Relaxed structures: Gd2SCl4

One point defect at a time was put into Gd2SCl4: Cl-on-S antisite; Cl vacancy (next to 2 Gd); S-on-Cl antisite (next to 2 Gd). The perfect cell has 28 atoms. Its lattice was held, and the atoms relaxed.

Gd2SCl4 (C2/c), spin-polarized, relaxed in PBEsol:
{"group": "C2/c", "cell": {"a": 14.882, "b": 6.293, "c": 6.9, "beta": 97.86}, "sites": [["Cl", "8f", 0.0881, 0.393, 0.9256], ["Cl", "8f", 0.2204, 0.0811, 0.3199], ["Gd", "8f", 0.107, 0.2077, 0.5787], ["S", "4e", 0, 0.0682, 0.25]]}

A neutral Cl-on-S antisite in Gd2SCl4 (C2/c), 28-atom cell, spin-polarized, relaxed in PBEsol:
28
Lattice="7.4411 -3.1467 0.0002 -0.9434 6.2934 6.8355 -0.9434 -6.2934 6.8355" pbc="T T T"
S 7.203 -3.565 1.712
Cl 2.998 -0.488 2.184
Gd 5.458 -1.826 2.883
Cl 5.55 -5.593 3.856
Gd 1.053 -1.311 3.934
Cl 5.646 0.706 3.913
Cl 3.5 -2.653 4.623
S -0.699 0.429 5.134
Cl 2.505 -5.776 5.595
Cl 2.544 0.502 5.583
Gd 4.936 -4.473 6.201
Cl 0.414 -2.45 6.327
Gd 4.995 1.817 6.316
Cl 0.441 3.857 6.41
Cl 5.12 -6.938 7.348
Cl 5.12 -0.746 7.341
Gd 0.638 1.343 7.334
Gd 0.565 -4.976 7.374
Cl 3.093 -3.648 8.069
Cl 3.044 2.625 8.073
Cl -1.177 -0.471 8.541
Cl 1.975 -0.535 9.019
Cl -0.066 2.414 9.737
Cl -0.006 -3.808 9.751
Gd 4.447 -1.804 9.752
Gd 0.125 -1.347 10.891
Cl 2.559 -2.621 11.543
S 5.782 -2.717 11.953

A neutral Cl vacancy (next to 2 Gd) in Gd2SCl4 (C2/c), 28-atom cell, spin-polarized, relaxed in PBEsol:
27
Lattice="7.4411 -3.1467 0.0002 -0.9434 6.2934 6.8355 -0.9434 -6.2934 6.8355" pbc="T T T"
S -0.232 -0.345 1.731
Cl 2.981 -0.454 2.242
Gd 5.287 -1.957 2.904
Cl 5.587 -5.597 3.921
Cl 5.854 0.551 3.906
Gd 1.014 -1.323 3.957
Cl 3.441 -2.71 4.712
S -0.699 0.474 5.086
Cl 2.578 -5.892 5.647
Cl 2.518 0.477 5.583
Gd 5.024 -4.436 6.317
Gd 5.007 1.809 6.266
Cl 0.437 -2.453 6.359
Cl 0.454 3.92 6.378
Gd 0.583 -5.028 7.271
Cl 5.133 -0.682 7.313
Gd 0.557 1.333 7.344
Cl 5.305 -6.883 7.581
Cl 3.032 2.631 7.999
Cl 2.999 -3.683 8.066
S 6.255 -3.549 8.555
Cl 2.022 -0.482 9.004
Gd 4.446 -1.823 9.671
Cl -0.03 2.465 9.741
Gd 0.086 -1.158 10.837
Cl 2.435 -2.794 11.32
S 5.719 -2.644 11.944

A neutral S-on-Cl antisite (next to 2 Gd) in Gd2SCl4 (C2/c), 28-atom cell, spin-polarized, relaxed in PBEsol:
28
Lattice="7.4411 -3.1467 0.0002 -0.9434 6.2934 6.8355 -0.9434 -6.2934 6.8355" pbc="T T T"
S -0.233 -0.456 1.718
Cl 2.972 -0.508 2.183
Gd 5.501 -1.795 2.882
Cl 5.612 -5.636 3.934
Cl 5.455 0.724 3.937
Gd 1.063 -1.333 3.955
Cl 3.553 -2.626 4.652
S -0.653 0.454 5.114
Cl 2.545 -5.775 5.613
Cl 2.517 0.488 5.624
Gd 4.997 -4.424 6.275
Cl 0.458 -2.478 6.325
Gd 4.979 1.819 6.319
Cl 0.417 3.808 6.31
Cl 5.119 -6.946 7.325
Gd 0.586 -5.012 7.386
Cl 5.138 -0.711 7.364
Gd 0.606 1.307 7.389
Cl 3.064 -3.656 8.061
Cl 3.049 2.659 8.058
S -1.154 -0.466 8.546
Cl 2.066 -0.501 9.027
S -0.281 -3.732 9.654
Gd 4.505 -1.875 9.727
Cl -0.009 2.439 9.767
Gd 0.138 -1.271 10.816
Cl 2.533 -2.688 11.453
S 5.777 -2.714 11.979
